Relaxed structures: MnAl

In MnAl, one Mn atom in 16 was replaced by Sb or Bi. All runs used one cell of 32 atoms, in which the atoms and the lattice relaxed.

Sb substituting for Mn in MnAl (P4/mmm), 1 in 16, spin-polarized, relaxed in r2SCAN:
{"group": "I4/mmm", "cell": {"a": 7.702, "c": 15.065}, "sites": [["Al", "16n", 0, 0.2501, 0.3748], ["Al", "16n", 0, 0.2584, 0.1338], ["Mn", "2b", 0, 0, 0.5], ["Mn", "4c", 0, 0.5, 0], ["Mn", "4d", 0, 0.5, 0.25], ["Mn", "4e", 0, 0, 0.2552], ["Mn", "8f", 0.25, 0.25, 0.25], ["Mn", "8h", 0.2468, 0.2468, 0], ["Sb", "2a", 0, 0, 0]]}

Sb substituting for Mn in MnAl (P4/mmm), 1 in 16, spin-polarized, relaxed in PBEsol:
{"group": "I4/mmm", "cell": {"a": 7.677, "c": 14.318}, "sites": [["Al", "16n", 0, 0.2501, 0.3758], ["Al", "16n", 0, 0.2595, 0.1344], ["Mn", "2b", 0, 0, 0.5], ["Mn", "4c", 0, 0.5, 0], ["Mn", "4d", 0, 0.5, 0.25], ["Mn", "4e", 0, 0, 0.2553], ["Mn", "8f", 0.25, 0.25, 0.25], ["Mn", "8h", 0.2456, 0.2456, 0], ["Sb", "2a", 0, 0, 0]]}

Sb substituting for Mn in MnAl (P4/mmm), 1 in 16, spin-polarized, relaxed in r2SCAN+rVV10:
{"group": "I4/mmm", "cell": {"a": 7.679, "c": 15.009}, "sites": [["Al", "16n", 0, 0.2501, 0.3748], ["Al", "16n", 0, 0.2584, 0.1338], ["Mn", "2b", 0, 0, 0.5], ["Mn", "4c", 0, 0.5, 0], ["Mn", "4d", 0, 0.5, 0.25], ["Mn", "4e", 0, 0, 0.2551], ["Mn", "8f", 0.25, 0.25, 0.25], ["Mn", "8h", 0.2466, 0.2466, 0], ["Sb", "2a", 0, 0, 0]]}

Sb substituting for Mn in MnAl (P4/mmm), 1 in 16, spin-polarized, relaxed in HSE06 (doubtful):
{"group": "I4/mmm", "cell": {"a": 8.038, "c": 15.699}, "sites": [["Al", "16n", 0, 0.2491, 0.373], ["Al", "16n", 0, 0.2581, 0.1314], ["Mn", "2b", 0, 0, 0.5], ["Mn", "4c", 0, 0.5, 0], ["Mn", "4d", 0, 0.5, 0.25], ["Mn", "4e", 0, 0, 0.2504], ["Mn", "8f", 0.25, 0.25, 0.25], ["Mn", "8h", 0.249, 0.249, 0], ["Sb", "2a", 0, 0, 0]]}

Bi substituting for Mn in MnAl (P4/mmm), 1 in 16, spin-polarized, relaxed in r2SCAN:
{"group": "I4/mmm", "cell": {"a": 7.745, "c": 15.136}, "sites": [["Al", "16n", 0, 0.2493, 0.3737], ["Al", "16n", 0, 0.2619, 0.1349], ["Bi", "2a", 0, 0, 0], ["Mn", "2b", 0, 0, 0.5], ["Mn", "4c", 0, 0.5, 0], ["Mn", "4d", 0, 0.5, 0.25], ["Mn", "4e", 0, 0, 0.2535], ["Mn", "8f", 0.25, 0.25, 0.25], ["Mn", "8h", 0.2477, 0.2477, 0.5]]}

Bi substituting for Mn in MnAl (P4/mmm), 1 in 16, spin-polarized, relaxed in PBEsol:
{"group": "I4/mmm", "cell": {"a": 7.705, "c": 14.387}, "sites": [["Al", "16n", 0, 0.249, 0.3745], ["Al", "16n", 0, 0.2629, 0.1353], ["Bi", "2a", 0, 0, 0], ["Mn", "2b", 0, 0, 0.5], ["Mn", "4c", 0, 0.5, 0], ["Mn", "4d", 0, 0.5, 0.25], ["Mn", "4e", 0, 0, 0.253], ["Mn", "8f", 0.25, 0.25, 0.25], ["Mn", "8h", 0.2486, 0.2486, 0.5]]}

Bi substituting for Mn in MnAl (P4/mmm), 1 in 16, spin-polarized, relaxed in r2SCAN+rVV10:
{"group": "I4/mmm", "cell": {"a": 7.72, "c": 15.079}, "sites": [["Al", "16n", 0, 0.2492, 0.3737], ["Al", "16n", 0, 0.2617, 0.1349], ["Bi", "2a", 0, 0, 0], ["Mn", "2b", 0, 0, 0.5], ["Mn", "4c", 0, 0.5, 0], ["Mn", "4d", 0, 0.5, 0.25], ["Mn", "4e", 0, 0, 0.2535], ["Mn", "8f", 0.25, 0.25, 0.25], ["Mn", "8h", 0.2479, 0.2479, 0.5]]}

Bi substituting for Mn in MnAl (P4/mmm), 1 in 16, spin-polarized, relaxed in HSE06 (doubtful):
{"group": "I4/mmm", "cell": {"a": 8.077, "c": 15.769}, "sites": [["Al", "16n", 0, 0.2479, 0.3721], ["Al", "16n", 0, 0.2617, 0.1325], ["Bi", "2a", 0, 0, 0], ["Mn", "2b", 0, 0, 0.5], ["Mn", "4c", 0, 0.5, 0], ["Mn", "4d", 0, 0.5, 0.25], ["Mn", "4e", 0, 0, 0.2483], ["Mn", "8f", 0.25, 0.25, 0.25], ["Mn", "8h", 0.2462, 0.2462, 0.5]]}
